Relaxed structures: Sn2Ge13Si

In Sn2Ge13Si, every Ge atom was replaced by C or Pb. Each began in the structure of Sn2Ge13Si, and the atoms and the lattice relaxed within its symmetry.

Sn2Ge13Si (P3m1), relaxed in PBEsol (VASP):
{"group": "P3m1", "cell": {"a": 4.07, "c": 26.772}, "sites": [["Ge", "1a", 0, 0, 0.0396], ["Ge", "1a", 0, 0, 0.298], ["Ge", "1a", 0, 0, 0.4652], ["Ge", "1a", 0, 0, 0.5563], ["Ge", "1a", 0, 0, 0.7044], ["Ge", "1a", 0, 0, 0.7962], ["Ge", "1a", 0, 0, 0.948], ["Ge", "1b", "1/3", "2/3", 0.0693], ["Ge", "1b", "1/3", "2/3", 0.1613], ["Ge", "1b", "1/3", "2/3", 0.5861], ["Ge", "1c", "2/3", "1/3", 0.3278], ["Ge", "1c", "2/3", "1/3", 0.8259], ["Ge", "1c", "2/3", "1/3", 0.9185], ["Si", "1b", "1/3", "2/3", 0.6768], ["Sn", "1a", 0, 0, 0.1997], ["Sn", "1c", "2/3", "1/3", 0.4269]]}

Sn2C13Si (P3m1), unstable to distortion according to a learned potential, relaxed in PBEsol (VASP):
{"group": "P3m1", "cell": {"a": 2.699, "c": 22.645}, "sites": [["C", "1a", 0, 0, 0.3046], ["C", "1a", 0, 0, 0.5352], ["C", "1a", 0, 0, 0.6003], ["C", "1a", 0, 0, 0.7436], ["C", "1a", 0, 0, 0.8106], ["C", "1a", 0, 0, 0.9253], ["C", "1a", 0, 0, 0.9927], ["C", "1b", "1/3", "2/3", 0.0165], ["C", "1b", "1/3", "2/3", 0.0812], ["C", "1b", "1/3", "2/3", 0.6237], ["C", "1c", "2/3", "1/3", 0.3051], ["C", "1c", "2/3", "1/3", 0.8337], ["C", "1c", "2/3", "1/3", 0.9024], ["Si", "1b", "1/3", "2/3", 0.7083], ["Sn", "1a", 0, 0, 0.159], ["Sn", "1c", "2/3", "1/3", 0.4578]]}

Sn2Pb13Si (P3m1), unstable to distortion according to a learned potential, relaxed in PBEsol (VASP):
{"group": "P3m1", "cell": {"a": 4.773, "c": 31.458}, "sites": [["Pb", "1a", 0, 0, 0.0455], ["Pb", "1a", 0, 0, 0.2984], ["Pb", "1a", 0, 0, 0.457], ["Pb", "1a", 0, 0, 0.5512], ["Pb", "1a", 0, 0, 0.6914], ["Pb", "1a", 0, 0, 0.7866], ["Pb", "1a", 0, 0, 0.9515], ["Pb", "1b", "1/3", "2/3", 0.0798], ["Pb", "1b", "1/3", "2/3", 0.1761], ["Pb", "1b", "1/3", "2/3", 0.5863], ["Pb", "1c", "2/3", "1/3", 0.3329], ["Pb", "1c", "2/3", "1/3", 0.8211], ["Pb", "1c", "2/3", "1/3", 0.9168], ["Si", "1b", "1/3", "2/3", 0.6726], ["Sn", "1a", 0, 0, 0.2066], ["Sn", "1c", "2/3", "1/3", 0.4263]]}
